Relaxed structures: Sc6GaN7

The amount of Zr in Sc6GaN7 was varied, by putting it in place of one Sc atom (site 2 of 3) in cells of 28 and 14 atoms. In each cell the atoms and the lattice relaxed.

Zr substituting for Sc (site 2 of 3) in Sc6GaN7 (Immm), 8.33% Zr, relaxed in PBEsol (VASP):
28
Lattice="-4.4676 3.1471 0 4.4664 3.1454 0 2.2338 -1.5736 -10.9667" pbc="T T T"
Sc 0 0 -9.457
Sc -0.001 3.146 -9.456
N 2.233 0.002 -9.448
N 2.233 3.143 -9.448
Sc -2.234 1.574 -7.865
N 0.014 1.573 -7.857
Zr 2.233 1.573 -7.86
N 4.452 1.572 -7.857
Sc 0 0 -6.25
N 2.234 0.009 -6.297
Sc -0.001 3.146 -6.251
N 2.233 3.137 -6.297
Sc -2.234 1.574 -4.682
N -0.002 1.573 -4.676
Sc 2.233 1.573 -4.668
N 0.001 4.72 -4.676
Sc 0 0 -3.103
N -2.234 3.146 -3.108
Sc -0.001 3.146 -3.108
N 2.233 3.146 -3.108
Sc -2.234 1.574 -1.538
N 0 1.574 -1.485
Sc 2.233 1.573 -1.535
N -0.001 4.718 -1.485
Ga -0.001 3.146 -0.055
Ga 0 0 -0.03
N -2.236 3.147 0.001
N 2.235 3.146 0.001

Zr substituting for Sc (site 2 of 3) in Sc6GaN7 (Immm), 16.7% Zr, relaxed in PBEsol (VASP):
14
Lattice="0 -3.1517 0 -4.4667 0 0 2.2333 1.5759 -10.998" pbc="T T T"
N 0 1.576 -10.996
N -2.233 0 -9.471
Sc 0 0 -9.496
Zr -2.233 -1.576 -7.871
N 0 -1.576 -7.878
N -2.233 0 -6.305
Sc 0 0 -6.253
Sc -2.233 -1.576 -4.683
N 0 -1.576 -4.68
N -2.233 0 -3.108
Sc 0 0 -3.128
Sc -2.233 -1.576 -1.553
N 0 -1.576 -1.484
Ga 0 0 -0.08
